Relaxed structures: CrNi5

In CrNi5, one Ni atom in 30 (next to 3 Cr and 9 Ni) was replaced by Al, Mn or Pd. All runs used one cell of 36 atoms, in which the atoms and the lattice relaxed.

CrNi5 (P-62m), spin-polarized, relaxed in r2SCAN:
{"group": "P-62m", "cell": {"a": 4.306, "c": 4.073}, "sites": [["Cr", "1a", 0, 0, 0], ["Ni", "2c", "1/3", "2/3", 0], ["Ni", "3g", 0, 0.6558, 0.5]]}

Al substituting for Ni (next to 3 Cr and 9 Ni) in CrNi5 (P-62m), 1 in 30, spin-polarized, relaxed in r2SCAN:
{"group": "P-6", "cell": {"a": 7.482, "c": 8.153}, "sites": [["Al", "1a", 0, 0, 0], ["Cr", "3j", 0.3443, 0.0004, 0], ["Cr", "3k", 0.3352, 0.0004, 0.5], ["Ni", "1b", 0, 0, 0.5], ["Ni", "1c", "1/3", "2/3", 0], ["Ni", "1d", "1/3", "2/3", 0.5], ["Ni", "1e", "2/3", "1/3", 0], ["Ni", "1f", "2/3", "1/3", 0.5], ["Ni", "3j", 0.0002, 0.6724, 0], ["Ni", "3k", 0.3337, 0.3327, 0.5], ["Ni", "6l", 0.1084, 0.8882, 0.2516], ["Ni", "6l", 0.1154, 0.5654, 0.2506], ["Ni", "6l", 0.448, 0.2299, 0.2497]]}

Al substituting for Ni (next to 3 Cr and 9 Ni) in CrNi5 (P-62m), 1 in 30, spin-polarized, relaxed in PBEsol:
{"group": "P-6", "cell": {"a": 7.391, "c": 7.991}, "sites": [["Al", "1a", 0, 0, 0], ["Cr", "3j", 0.3469, 0.3463, 0], ["Cr", "3k", 0.3336, 0.3327, 0.5], ["Ni", "1b", 0, 0, 0.5], ["Ni", "1c", "1/3", "2/3", 0], ["Ni", "1d", "1/3", "2/3", 0.5], ["Ni", "1e", "2/3", "1/3", 0], ["Ni", "1f", "2/3", "1/3", 0.5], ["Ni", "3j", 0.331, 0.0002, 0], ["Ni", "3k", 0.3329, 0.0009, 0.5], ["Ni", "6l", 0.1096, 0.8848, 0.2505], ["Ni", "6l", 0.1113, 0.5542, 0.2514], ["Ni", "6l", 0.4445, 0.2222, 0.2496]]}

Mn substituting for Ni (next to 3 Cr and 9 Ni) in CrNi5 (P-62m), 1 in 30, spin-polarized, relaxed in r2SCAN:
{"group": "P-6", "cell": {"a": 7.485, "c": 8.165}, "sites": [["Cr", "3j", 0.0002, 0.6545, 0], ["Cr", "3k", 0.3357, 0.3356, 0.5], ["Mn", "1a", 0, 0, 0], ["Ni", "1b", 0, 0, 0.5], ["Ni", "1c", "1/3", "2/3", 0], ["Ni", "1d", "1/3", "2/3", 0.5], ["Ni", "1e", "2/3", "1/3", 0], ["Ni", "1f", "2/3", "1/3", 0.5], ["Ni", "3j", 0.0004, 0.3282, 0], ["Ni", "3k", 0.3344, 0.0019, 0.5], ["Ni", "6l", 0.1092, 0.2202, 0.2516], ["Ni", "6l", 0.1157, 0.5493, 0.251], ["Ni", "6l", 0.4473, 0.2179, 0.2494]]}

Mn substituting for Ni (next to 3 Cr and 9 Ni) in CrNi5 (P-62m), 1 in 30, spin-polarized, relaxed in PBEsol (doubtful):
{"group": "P-6", "cell": {"a": 7.378, "c": 7.985}, "sites": [["Cr", "3j", 0.3309, 0.0004, 0], ["Cr", "3k", 0.3335, 0.001, 0.5], ["Mn", "1a", 0, 0, 0], ["Ni", "1b", 0, 0, 0.5], ["Ni", "1c", "1/3", "2/3", 0], ["Ni", "1d", "1/3", "2/3", 0.5], ["Ni", "1e", "2/3", "1/3", 0], ["Ni", "1f", "2/3", "1/3", 0.5], ["Ni", "3j", 0.0006, 0.6655, 0], ["Ni", "3k", 0.3342, 0.3342, 0.5], ["Ni", "6l", 0.1093, 0.8861, 0.2507], ["Ni", "6l", 0.1113, 0.5547, 0.2506], ["Ni", "6l", 0.4441, 0.2218, 0.2497]]}

Pd substituting for Ni (next to 3 Cr and 9 Ni) in CrNi5 (P-62m), 1 in 30, spin-polarized, relaxed in r2SCAN:
{"group": "P-6", "cell": {"a": 7.494, "c": 8.184}, "sites": [["Cr", "3j", 0.0006, 0.3392, 0], ["Cr", "3k", 0.3352, 0.0012, 0.5], ["Ni", "1b", 0, 0, 0.5], ["Ni", "1c", "1/3", "2/3", 0], ["Ni", "1d", "1/3", "2/3", 0.5], ["Ni", "1e", "2/3", "1/3", 0], ["Ni", "1f", "2/3", "1/3", 0.5], ["Ni", "3j", 0.0005, 0.6615, 0], ["Ni", "3k", 0.3345, 0.334, 0.5], ["Ni", "6l", 0.1064, 0.8837, 0.2557], ["Ni", "6l", 0.1151, 0.563, 0.2509], ["Ni", "6l", 0.4479, 0.2302, 0.2498], ["Pd", "1a", 0, 0, 0]]}

Pd substituting for Ni (next to 3 Cr and 9 Ni) in CrNi5 (P-62m), 1 in 30, spin-polarized, relaxed in PBEsol:
{"group": "P-6", "cell": {"a": 7.4, "c": 8.01}, "sites": [["Cr", "3j", 0.0009, 0.3404, 0], ["Cr", "3k", 0.3345, 0.0008, 0.5], ["Ni", "1b", 0, 0, 0.5], ["Ni", "1c", "1/3", "2/3", 0], ["Ni", "1d", "1/3", "2/3", 0.5], ["Ni", "1e", "2/3", "1/3", 0], ["Ni", "1f", "2/3", "1/3", 0.5], ["Ni", "3j", 0.0006, 0.6616, 0], ["Ni", "3k", 0.3353, 0.3339, 0.5], ["Ni", "6l", 0.1113, 0.5559, 0.2511], ["Ni", "6l", 0.1131, 0.2263, 0.2551], ["Ni", "6l", 0.4443, 0.2218, 0.2497], ["Pd", "1a", 0, 0, 0]]}
